Computed properties of Be2Hg2Se3Te (Cm)

This crystal was modelled from Cd2Zn2Se3Te (R3m; itself made from ZnSe by substitution) by replacing Zn by Hg, then replacing Cd by Be.

The geometry is from PBEsol (VASP, 450 eV cutoff) under symmetry constraints. Single-point runs followed with the hybrid HSE06 (VASP). Values from the machine-learned potential PET-OMat-S follow a separate relaxation.

Computing times, on virtual CPUs of a shared AMD EPYC server
Method | k-points | One run
PBEsol (VASP) | 7×7×2 | 1.9 min on 1 CPU
r2SCAN (VASP) | 7×7×2 | 5.5 min on 1 CPU
HSE06 (VASP) | 4×4×1 | 4 min on 4 CPUs
PET-OMat-S | n/a | under 1 s on 1 CPU
One run is the wall time to compute the 8-atom cell from scratch, at fixed geometry with those k-points, plus any analysis of its bands, orbitals and charges, which differs between methods.

A machine-learned potential finds that this structure, once disturbed, distorts and gains at least 9 meV per atom. The relaxed crystal lies within 0.1 Å of the higher symmetry R3m. In a test of crystals so near a higher symmetry, about one in twenty had stopped over 1 meV per atom short of its minimum. Spin-orbit coupling is left out of the properties listed below, though the crystal holds Hg and Te.

The crystal is monoclinic (Cm). Its primitive cell in POSCAR format:
Be2Hg2Se3Te
1.0
2.0079 3.4783 0.0027
4.0163 -0.0002 0.0027
-2.017 -1.1645 -13.6619
Hg Se Be Te
2 3 2 1
Direct
0.4901 0.4901 0.4621
0.2548 0.2548 0.7707
0.6882 0.6882 0.0662
0.4242 0.4242 0.273
0.9517 0.9517 0.8598
0.0058 0.0058 0.0193
0.7423 0.7423 0.2277
0.1929 0.1929 0.5713

Be has 4 Se at 2.18 to 2.41 Å.

At 0 K, PET-OMat-S finds no imaginary vibration at the zone centre.

Property | PBEsol | HSE06 | PET-OMat-S
Band gap (eV) | 0.00 | 0.20 | n/a
Formation energy (eV/atom) | −0.303 | n/a | −0.305
Volume per atom (Å³) | 23.85 | n/a | 24.78
Bulk modulus (GPa) | n/a | n/a | 48

It has no band gap in PBEsol.